Crystal record: CoPt5Cu6 (P-62m)

CoPt5Cu6 was built from NiCu (P63/mmc) by replacing Ni by Co, then replacing 83.3% of the Co by Pt in an ordered pattern.

PBEsol: plane-wave DFT, gave the structure
HSE06: hybrid DFT, relaxed for itself
MACE-MPA-0: machine-learned potential, relaxed for itself

Computing times, on virtual CPUs of a shared AMD EPYC server
Method | k-points | One run
PBEsol | 9×9×4 | 2.4 min on 1 CPU
r2SCAN | 9×9×4 | 2.7 min on 1 CPU
HSE06 | 9×9×4 | 2.1 min on 16 CPUs
MACE-MPA-0 | n/a | under 1 s on 1 CPU
PBEsol+DMFT (w2dynamics) | 8×8×4 | not given
One run is the wall time to compute the 12-atom cell from scratch, at fixed geometry with those k-points, plus any analysis of its bands, orbitals and charges, which differs between methods. DMFT's k-points and times are for primitive cells, which can have fewer atoms, and one run covers its bands and all the iterations of its loop.

HSE06 tends to make a metal's bands too wide and its moments too large, so a GGA is often nearer to measurement. Bulk CoPt5Cu6 was computed with parallel spins. At its relaxed geometry under PBEsol, the lower of two antiparallel starts ends within 15 meV per magnetic atom, so the true order is left open.

data_CoPt5Cu6
_symmetry_space_group_name_H-M 'P-62m'
_symmetry_Int_Tables_number 189
_cell_length_a 4.619
_cell_length_b 4.619
_cell_length_c 8.488
_cell_angle_alpha 90
_cell_angle_beta 90
_cell_angle_gamma 120
loop_
_atom_site_label
_atom_site_fract_x
_atom_site_fract_y
_atom_site_fract_z
Pt1 0 0.6658 0
Pt2 0.3333 0.6667 0.5
Co1 0 0 0.5
Cu1 0 0.3269 0.2541

Method | Formation energy (eV/atom) | Spin moment per atom (μB) | Volume per atom (Å³) | Bulk modulus (GPa)
PBEsol | −0.075 | 0.14 | 13.07 | 219
HSE06 | n/a | 0.22 | n/a | n/a
MACE-MPA-0 | −0.104 | n/a | 13.62 | 184

It has no band gap in PBEsol, and the states at the Fermi level are mainly Co d and Pt d. It has none in HSE06 either. Dynamical mean-field theory (PBEsol+DMFT in w2dynamics; U = 7.3 eV and J = 0.88 eV on Co d) describes the paramagnet at 600 K. Such results depend on U and J. The paramagnet is a metal whose quasiparticles are damped, so its mass enhancement is rough. It has a mass enhancement of 2.1 and unscreened d moments of up to 1.4 μB.

At 0 K, PBEsol finds no imaginary vibration at the zone centre, though r2SCAN in a DFT program finds it unstable, with imaginary vibration at the zone centre (down to 171i cm⁻¹). Its PBEsol energy of mixing from CoCu and PtCu in the P63/mmc structure is +16 meV/atom.